Relaxed structures: YSc5P6

Films of YSc5P6 with (010) faces were cut to different thicknesses. Each has the bulk's composition, and bare surfaces. Indices refer to the conventional cell of the ordered crystal (C2/m). On the cubic axes of the simpler crystal in which Sc and Y aren't told apart, (010) is of the type {110}. The in-plane lattice was held at the bulk's, and all atoms relaxed.

YSc5P6 (C2/m), relaxed in PBEsol (Quantum ESPRESSO):
{"group": "C2/m", "cell": {"a": 6.504, "b": 11.266, "c": 6.504, "beta": 109.56}, "sites": [["P", "4i", 0.2425, 0.5, 0.2542], ["P", "8j", 0.2434, 0.3289, 0.7439], ["Sc", "2d", 0, 0.5, 0.5], ["Sc", "4g", 0, 0.3327, 0], ["Sc", "4h", 0, 0.1642, 0.5], ["Y", "2a", 0, 0, 0]]}

The (010) surface of YSc5P6 (C2/m), 5.6 Å film, relaxed in r2SCAN (VASP):
12
Lattice="6.6018 0.0035 0 -2.2069 6.219 0 0 0 16.8573" pbc="T T F"
P 4.357 1.498 6.403
P 0.037 4.725 6.403
Sc 0 0 6.687
Sc 2.197 3.111 6.688
Sc 3.301 0.002 8.429
P 1.145 1.523 8.429
Y -1.103 3.109 8.429
P 3.249 4.7 8.429
Sc 0 0 10.17
Sc 2.197 3.111 10.17
P 4.357 1.498 10.454
P 0.037 4.725 10.454

The (010) surface of YSc5P6 (C2/m), 5.6 Å film, relaxed in PBEsol (Quantum ESPRESSO):
12
Lattice="6.5037 0 0 -2.1774 6.1283 0 0 0 16.8573" pbc="T T F"
P 4.285 1.464 6.415
P 0.041 4.664 6.415
Sc 0 0 6.702
Sc 2.163 3.064 6.702
Sc 3.252 0 8.429
P 1.129 1.499 8.429
Y -1.089 3.064 8.429
P 3.198 4.63 8.429
Sc 0 0 10.155
Sc 2.163 3.064 10.155
P 4.285 1.464 10.442
P 0.041 4.664 10.442

The (010) surface of YSc5P6 (C2/m), 11.3 Å film, relaxed in r2SCAN (VASP):
24
Lattice="6.6018 0.0035 0 -2.2069 6.219 0 0 0 22.4969" pbc="T T F"
P 4.356 1.497 6.368
P 0.038 4.726 6.368
Sc 0 0 6.697
Sc 2.197 3.111 6.699
Sc 3.301 0.002 8.289
Y -1.103 3.109 8.296
P 1.146 1.519 8.39
P 3.249 4.704 8.39
P 4.383 1.53 10.331
P 0.012 4.693 10.331
Sc 0 0 10.374
Sc 2.197 3.111 10.353
Sc 3.301 0.002 12.144
Sc -1.103 3.109 12.123
P 1.115 1.583 12.166
P 3.28 4.639 12.166
P 4.352 1.594 14.106
P 0.043 4.628 14.106
Y 0 0 14.2
Sc 2.197 3.111 14.208
Sc 3.301 0.002 15.798
Sc -1.103 3.109 15.8
P 1.142 1.616 16.129
P 3.253 4.606 16.129

The (010) surface of YSc5P6 (C2/m), 11.3 Å film, relaxed in PBEsol (Quantum ESPRESSO):
24
Lattice="6.5037 0 0 -2.1774 6.1283 0 0 0 22.4969" pbc="T T F"
P 4.28 1.457 6.41
P 0.046 4.672 6.41
Sc 0 0 6.759
Sc 2.163 3.064 6.762
Sc 3.252 0 8.386
P 1.129 1.495 8.448
Y -1.089 3.064 8.353
P 3.198 4.634 8.448
P 4.316 1.504 10.338
P 0.01 4.624 10.338
Sc 0 0 10.376
Sc 2.163 3.064 10.351
Sc 3.252 0 12.145
Sc -1.089 3.064 12.12
P 1.099 1.56 12.159
P 3.227 4.568 12.159
P 4.286 1.569 14.049
P 0.04 4.559 14.049
Y 0 0 14.144
Sc 2.163 3.064 14.111
Sc 3.252 0 15.735
Sc -1.089 3.064 15.738
P 1.135 1.607 16.087
P 3.191 4.521 16.087

The (010) surface of YSc5P6 (C2/m), 16.9 Å film, relaxed in r2SCAN (VASP):
36
Lattice="6.6018 0.0035 0 -2.2069 6.219 0 0 0 28.1364" pbc="T T F"
P 4.354 1.493 6.312
P 0.041 4.729 6.312
Sc 0 0 6.645
Sc 2.197 3.111 6.648
Sc 3.301 0.002 8.286
P 1.145 1.519 8.345
Y -1.103 3.109 8.279
P 3.25 4.704 8.345
Sc 0 0 10.314
P 4.381 1.525 10.286
Sc 2.197 3.111 10.288
P 0.014 4.698 10.286
P 1.121 1.591 12.112
Sc -1.103 3.109 12.148
P 3.274 4.631 12.112
Sc 3.301 0.002 12.171
Y 0 0 14.068
P 4.353 1.6 14.068
Sc 2.197 3.111 14.068
P 0.042 4.622 14.068
Sc 3.301 0.002 15.965
P 1.121 1.591 16.024
Sc -1.103 3.109 15.988
P 3.274 4.631 16.024
Sc 0 0 17.823
Sc 2.197 3.111 17.848
P 4.381 1.525 17.851
P 0.014 4.698 17.851
P 1.145 1.519 19.791
P 3.25 4.704 19.791
Sc 3.301 0.002 19.85
Y -1.103 3.109 19.857
Sc 0 0 21.492
Sc 2.197 3.111 21.488
P 4.354 1.493 21.824
P 0.041 4.729 21.824

The (010) surface of YSc5P6 (C2/m), 16.9 Å film, relaxed in PBEsol (Quantum ESPRESSO):
36
Lattice="6.5037 0 0 -2.1774 6.1283 0 0 0 28.1364" pbc="T T F"
P 4.277 1.453 6.4
P 0.049 4.676 6.4
Sc 0 0 6.745
Sc 2.163 3.064 6.75
Sc 3.252 0 8.409
P 1.127 1.494 8.44
Y -1.089 3.064 8.372
P 3.199 4.634 8.44
P 4.313 1.5 10.34
Sc 2.163 3.064 10.336
P 0.013 4.629 10.34
Sc 0 0 10.368
P 1.106 1.569 12.142
P 3.221 4.559 12.142
Sc 3.252 0 12.211
Sc -1.089 3.064 12.182
Y 0 0 14.068
P 4.288 1.576 14.068
Sc 2.163 3.064 14.068
P 0.038 4.552 14.068
Sc 3.252 0 15.925
P 1.106 1.569 15.995
Sc -1.089 3.064 15.954
P 3.221 4.559 15.995
Sc 0 0 17.768
P 4.313 1.5 17.796
Sc 2.163 3.064 17.8
P 0.013 4.629 17.796
Sc 3.252 0 19.728
P 1.127 1.494 19.697
P 3.199 4.634 19.697
Y -1.089 3.064 19.764
Sc 0 0 21.392
Sc 2.163 3.064 21.387
P 4.277 1.453 21.736
P 0.049 4.676 21.736
